Crystal record: RbSe3Cl (R3m)

This crystal was modelled from RbO3Cl (R3m) by replacing O by Se.

We optimised the atoms and lattice with plane-wave r2SCAN in VASP, keeping the symmetry. We then ran the hybrid HSE06@PBE (GPAW) on the result. For comparison we relaxed it with PBEsol (VASP) and the machine-learned potential SevenNet-l3i5.

Computing times, on virtual CPUs of a shared Intel Xeon server
Method | k-points | One run
r2SCAN (VASP) | 5×5×5 | not given
r2SCAN (GPAW) | 5×5×5 | 3 min on 2 CPUs
PBEsol (VASP) | 5×5×5 | not given
r2SCAN+D3(BJ) (GPAW) | 5×5×5 | 2.7 min on 2 CPUs
HSE06@PBE (GPAW) | 3×3×3 | 40 s on 2 CPUs
SevenNet-l3i5 | n/a | under 1 s on 1 CPU
One run is the wall time to compute the 5-atom cell from scratch, at fixed geometry with those k-points, plus any analysis of its bands, orbitals and charges, which differs between methods.

An atom moved by 1.2 Å as the cell relaxed, so its bonds may not be those that it was built with. A machine-learned potential finds that this structure, once disturbed, distorts and gains at least 98 meV per atom.

Trigonal, R3m (No. 160, hexagonal axes), with a = 7.614 Å, c = 10.145 Å
Se 9b (0.1052, 0.2105, 0.2166)
Cl 3a (0, 0, 0.5823)
Rb 3a (0, 0, 0.8917)

At 0 K, PBEsol finds it unstable against strain.

Property | Method and value
Band gap (eV) | r2SCAN gives 1.10, HSE06@PBE gives 1.89, PBEsol gives 0.73
Formation energy (eV/atom) | r2SCAN gives −0.518, PBEsol gives −0.421, SevenNet-l3i5 gives −0.577
Volume per atom (Å³) | r2SCAN gives 33.96, PBEsol gives 31.77, SevenNet-l3i5 gives 34.45
Harmonic-mean electron mass (m_e) | PBEsol gives 1.442
Highest TO phonon at Γ (cm⁻¹) | PBEsol gives 294, SevenNet-l3i5 gives 298

In r2SCAN the gap is indirect; the valence edge is mainly Se p; the conduction edge is mainly Se p.